Crystal record: V2MoSe6 (P1)

V2MoSe6 was built from V2MoSe6 (C2/m) by rearranging the V and Mo atoms into a pattern of space group P1.

We optimised the atoms and lattice with plane-wave r2SCAN+D3(BJ) in our DFT code. We then ran the hybrid HSE06+D3(BJ) (our DFT code) and the hybrid HSEsol (our DFT code) on the result. For comparison we relaxed it with rVV10 (our DFT code).

Computing times, on virtual CPUs of a shared Intel Xeon server
Method | k-points | One run
r2SCAN+D3(BJ) (our DFT code) | 5×4×4 | 3.3 min on 4 CPUs
r2SCAN+D3(BJ) (GPAW) | 5×4×4 | not given
rVV10 (our DFT code) | 5×4×4 | 3.9 min on 2 CPUs
r2SCAN (our DFT code) | 5×4×4 | 4.3 min on 2 CPUs
HSE06+D3(BJ) (our DFT code) | 5×4×4 | 3.7 min on 16 CPUs
HSEsol (our DFT code) | 5×4×4 | 4.2 min on 16 CPUs
One run is the wall time to compute the 18-atom cell from scratch, at fixed geometry with those k-points, plus any analysis of its bands, orbitals and charges, which differs between methods.

HSE06+D3(BJ) tends to make a metal's bands too wide and its moments too large, so a GGA is often nearer to measurement. HSEsol tends to make a metal's bands too wide and its moments too large, so a GGA is often nearer to measurement. HSEsol is HSE06's screened hybrid on PBEsol in place of PBE. The density of states is a broadened average over interpolated bands, and can be 20% or more from the value at the Fermi level itself.

Triclinic, P1 (No. 1), with a = 6.646 Å, b = 7.496 Å, c = 8.105 Å, α = 110.8°, β = 102.3°, γ = 90.1°
V (0.812, 0.304, 0.302), (0.312, 0.313, 0.299), (0.192, 0.684, 0.697), (0.956, 0.990, 0.990)
Mo (0.681, 0.706, 0.706), (0.539, 0.991, 0.994)
Se (0.925, 0.927, 0.667), (0.410, 0.924, 0.658), (0.080, 0.083, 0.330), (0.582, 0.085, 0.339), (0.917, 0.429, 0.652), (0.414, 0.429, 0.661), (0.087, 0.569, 0.347), (0.588, 0.569, 0.345), (0.763, 0.735, 0.026), (0.249, 0.767, 0.012), (0.243, 0.232, 0.988), (0.751, 0.262, 0.987)

Formation energy (eV/atom): r2SCAN+D3(BJ) gives −0.722, rVV10 gives −0.575
Volume per atom (Å³): r2SCAN+D3(BJ) gives 20.41, rVV10 gives 21.20
Density of states within 0.4 eV of E_F (states/eV per atom): r2SCAN+D3(BJ) gives 0.43, HSE06+D3(BJ) gives 0.21, rVV10 gives 0.53, HSEsol gives 0.22

It has no band gap in r2SCAN+D3(BJ). It has none in HSE06+D3(BJ) or HSEsol either.